Relaxed structures: ZrTa2C3

A uniaxial stress strained ZrTa2C3 along [001]. Positive strain is tensile. Indices refer to the conventional cell of the ordered crystal (P21/m). On the cubic axes of the simpler crystal in which Zr and Ta aren't told apart, [001] is of the type <111>. The atoms and the rest of the lattice relaxed, so that the only stress is the imposed one.

ZrTa2C3 (P21/m), relaxed in r2SCAN:
{"group": "P2_1/m", "cell": {"a": 5.567, "b": 3.205, "c": 7.85, "beta": 90.12}, "sites": [["C", "2e", 0.0903, 0.75, 0.1593], ["C", "2e", 0.2643, 0.25, 0.4961], ["C", "2e", 0.423, 0.75, 0.8369], ["Ta", "2e", 0.2514, 0.25, 0.9977], ["Ta", "2e", 0.4173, 0.75, 0.3295], ["Zr", "2e", 0.084, 0.75, 0.668]]}

ZrTa2C3 (P21/m), -1% uniaxial strain along [001], relaxed in r2SCAN:
{"group": "P2_1/m", "cell": {"a": 5.58, "b": 3.214, "c": 7.771, "beta": 90.11}, "sites": [["C", "2e", 0.0903, 0.75, 0.1595], ["C", "2e", 0.2644, 0.25, 0.4962], ["C", "2e", 0.423, 0.75, 0.8368], ["Ta", "2e", 0.2516, 0.25, 0.9978], ["Ta", "2e", 0.4173, 0.75, 0.3293], ["Zr", "2e", 0.084, 0.75, 0.6682]]}

ZrTa2C3 (P21/m), -1% uniaxial strain along [001], relaxed in PBEsol:
{"group": "P2_1/m", "cell": {"a": 5.544, "b": 3.194, "c": 7.725, "beta": 90.11}, "sites": [["C", "2e", 0.0898, 0.75, 0.1598], ["C", "2e", 0.2638, 0.25, 0.4963], ["C", "2e", 0.4227, 0.75, 0.8366], ["Ta", "2e", 0.2512, 0.25, 0.9976], ["Ta", "2e", 0.4172, 0.75, 0.3294], ["Zr", "2e", 0.084, 0.75, 0.6679]]}

ZrTa2C3 (P21/m), -0.5% uniaxial strain along [001], relaxed in r2SCAN:
{"group": "P2_1/m", "cell": {"a": 5.573, "b": 3.209, "c": 7.811, "beta": 90.11}, "sites": [["C", "2e", 0.0903, 0.75, 0.1594], ["C", "2e", 0.2643, 0.25, 0.4962], ["C", "2e", 0.423, 0.75, 0.8368], ["Ta", "2e", 0.2515, 0.25, 0.9978], ["Ta", "2e", 0.4173, 0.75, 0.3294], ["Zr", "2e", 0.084, 0.75, 0.6681]]}

ZrTa2C3 (P21/m), -0.5% uniaxial strain along [001], relaxed in PBEsol:
{"group": "P2_1/m", "cell": {"a": 5.538, "b": 3.19, "c": 7.764, "beta": 90.12}, "sites": [["C", "2e", 0.0898, 0.75, 0.1597], ["C", "2e", 0.2637, 0.25, 0.4963], ["C", "2e", 0.4227, 0.75, 0.8367], ["Ta", "2e", 0.2512, 0.25, 0.9975], ["Ta", "2e", 0.4171, 0.75, 0.3295], ["Zr", "2e", 0.084, 0.75, 0.6678]]}

ZrTa2C3 (P21/m), +0.5% uniaxial strain along [001], relaxed in r2SCAN:
{"group": "P2_1/m", "cell": {"a": 5.56, "b": 3.201, "c": 7.889, "beta": 90.12}, "sites": [["C", "2e", 0.0903, 0.75, 0.1592], ["C", "2e", 0.2642, 0.25, 0.4961], ["C", "2e", 0.423, 0.75, 0.837], ["Ta", "2e", 0.2514, 0.25, 0.9977], ["Ta", "2e", 0.4172, 0.75, 0.3297], ["Zr", "2e", 0.084, 0.75, 0.6679]]}

ZrTa2C3 (P21/m), +0.5% uniaxial strain along [001], relaxed in PBEsol:
{"group": "P2_1/m", "cell": {"a": 5.524, "b": 3.181, "c": 7.842, "beta": 90.13}, "sites": [["C", "2e", 0.0898, 0.75, 0.1595], ["C", "2e", 0.2636, 0.25, 0.4963], ["C", "2e", 0.4227, 0.75, 0.8368], ["Ta", "2e", 0.2511, 0.25, 0.9974], ["Ta", "2e", 0.4171, 0.75, 0.3297], ["Zr", "2e", 0.084, 0.75, 0.6677]]}

ZrTa2C3 (P21/m), +1% uniaxial strain along [001], relaxed in r2SCAN:
{"group": "P2_1/m", "cell": {"a": 5.553, "b": 3.198, "c": 7.928, "beta": 90.13}, "sites": [["C", "2e", 0.0902, 0.75, 0.1591], ["C", "2e", 0.2642, 0.25, 0.4961], ["C", "2e", 0.423, 0.75, 0.837], ["Ta", "2e", 0.2513, 0.25, 0.9977], ["Ta", "2e", 0.4172, 0.75, 0.3298], ["Zr", "2e", 0.084, 0.75, 0.6678]]}

ZrTa2C3 (P21/m), +1% uniaxial strain along [001], relaxed in PBEsol:
{"group": "P2_1/m", "cell": {"a": 5.517, "b": 3.177, "c": 7.881, "beta": 90.14}, "sites": [["C", "2e", 0.0898, 0.75, 0.1594], ["C", "2e", 0.2636, 0.25, 0.4963], ["C", "2e", 0.4227, 0.75, 0.8368], ["Ta", "2e", 0.251, 0.25, 0.9974], ["Ta", "2e", 0.4171, 0.75, 0.3298], ["Zr", "2e", 0.0839, 0.75, 0.6676]]}

ZrTa2C3 (P21/m), +1% uniaxial strain along [001], other dimensions held, relaxed in r2SCAN:
{"group": "P2_1/m", "cell": {"a": 5.567, "b": 3.205, "c": 7.928, "beta": 90.12}, "sites": [["C", "2e", 0.0903, 0.75, 0.159], ["C", "2e", 0.2643, 0.25, 0.4961], ["C", "2e", 0.4231, 0.75, 0.837], ["Ta", "2e", 0.2514, 0.25, 0.9977], ["Ta", "2e", 0.4172, 0.75, 0.3298], ["Zr", "2e", 0.084, 0.75, 0.6679]]}

ZrTa2C3 (P21/m), +1% uniaxial strain along [001], other dimensions held, relaxed in PBEsol:
{"group": "P2_1/m", "cell": {"a": 5.531, "b": 3.185, "c": 7.881, "beta": 90.12}, "sites": [["C", "2e", 0.0898, 0.75, 0.1594], ["C", "2e", 0.2637, 0.25, 0.4962], ["C", "2e", 0.4227, 0.75, 0.8368], ["Ta", "2e", 0.2511, 0.25, 0.9975], ["Ta", "2e", 0.4171, 0.75, 0.3297], ["Zr", "2e", 0.084, 0.75, 0.6676]]}
